Tetragonal TaRhAu from first principles

This crystal was modelled from NbRhAu (I4mm) by replacing Nb by Ta.

Structure relaxed by r2SCAN in the program VASP. Also run on that structure: the hybrid HSE06 (VASP) and RPA@r2SCAN (VASP). Relaxed separately: PBEsol (VASP).

Computing times, on virtual CPUs of a shared AMD EPYC server
Method | k-points | One run
r2SCAN (VASP) | 11×11×11 | not given
r2SCAN (GPAW) | 11×11×11 | 2.6 min on 8 CPUs
PBEsol (VASP) | 11×11×11 | not given
revTPSS (VASP) | 11×11×11 | not given
HSE06 (VASP) | 10×10×10 | not given
HSE12s (VASP) | 10×10×10 | not given
RPA@r2SCAN (VASP) | n/a | not given
PBEsol+DMFT (w2dynamics) | 18×18×18 | not given
One run is the wall time to compute the 3-atom cell from scratch, at fixed geometry with those k-points, plus any analysis of its bands, orbitals and charges, which differs between methods. HSE06 (VASP) takes its exact exchange from every second k-point along each axis. The RPA's time for a cell covers about twenty starts of its program, on the primitive cell and several k-meshes, which count as one run. DMFT's k-points and times are for primitive cells, which can have fewer atoms, and one run covers its bands and all the iterations of its loop.

The RPA's numerical error is about 5 meV per atom in a crystal with a clear gap and 15 in one without, or at times three times that, so it doesn't resolve smaller differences. The Fermi velocity is from interpolated bands, which at times puts it 10 to 20% too low. HSE06 tends to make a metal's bands too wide and its moments too large, so a GGA is often nearer to measurement. The density of states is a broadened average over interpolated bands, and can be 20% or more from the value at the Fermi level itself.

{"space_group": "I4mm (No. 107)", "abc_angstrom": [3.367, 3.367, 8.649], "angles": [90, 90, 90], "sites": [["Ta", "2a", 0, 0, 0.9997], ["Rh", "2a", 0, 0, 0.6422], ["Au", "2a", 0, 0, 0.322]]}

Property | r2SCAN | HSE06 | PBEsol | RPA@r2SCAN
Formation energy (eV/atom) | −0.390 | n/a | −0.372 | −0.357
Volume per atom (Å³) | 16.34 | n/a | 16.01 | n/a
Density of states at E_F (states/eV per atom) | 0.54 | 0.41 | 0.59 | n/a
Mean Fermi velocity (10⁵ m/s) | 3.9 | 4.8 | 3.6 | n/a

It has no band gap in r2SCAN, and the states at the Fermi level are mainly Ta d and Rh d. It has none in HSE06 or HSE12s either. Dynamical mean-field theory (PBEsol+DMFT in w2dynamics; U = 4.5 eV and J = 0.67 eV on Rh d) describes the paramagnet at 600 K. Such results depend on U and J. The paramagnet is a Fermi liquid. It has a mass enhancement of 1.0 and no large unscreened d moment.

At 0 K, the machine-learned potential MACE-MPA-0 finds no imaginary vibration in a supercell of 24 atoms.